Relaxed structures: VTaO4

In VTaO4 at 10 GPa, every V atom was replaced by Al, Y or Lu. Each began in the structure of VTaO4, and the atoms and the lattice relaxed at 10 GPa within its symmetry.

LuTaO4 (Cmc21), at 10 GPa, relaxed in r2SCAN (VASP):
{"group": "Cmc2_1", "cell": {"a": 3.796, "b": 14.535, "c": 5.249}, "sites": [["Lu", "4a", 0, 0.1883, 0.1501], ["O", "4a", 0, 0.0974, 0.7691], ["O", "4a", 0, 0.2951, 0.4338], ["O", "4a", 0, 0.3323, 0.9285], ["O", "4a", 0, 0.4673, 0.5726], ["Ta", "4a", 0, 0.4142, 0.2125]]}

LuTaO4 (Cmc21), at 10 GPa, relaxed in PBEsol (VASP):
{"group": "Cmc2_1", "cell": {"a": 3.792, "b": 14.477, "c": 5.218}, "sites": [["Lu", "4a", 0, 0.1891, 0.1479], ["O", "4a", 0, 0.0976, 0.7692], ["O", "4a", 0, 0.2947, 0.4346], ["O", "4a", 0, 0.3313, 0.9278], ["O", "4a", 0, 0.4666, 0.5742], ["Ta", "4a", 0, 0.414, 0.2129]]}
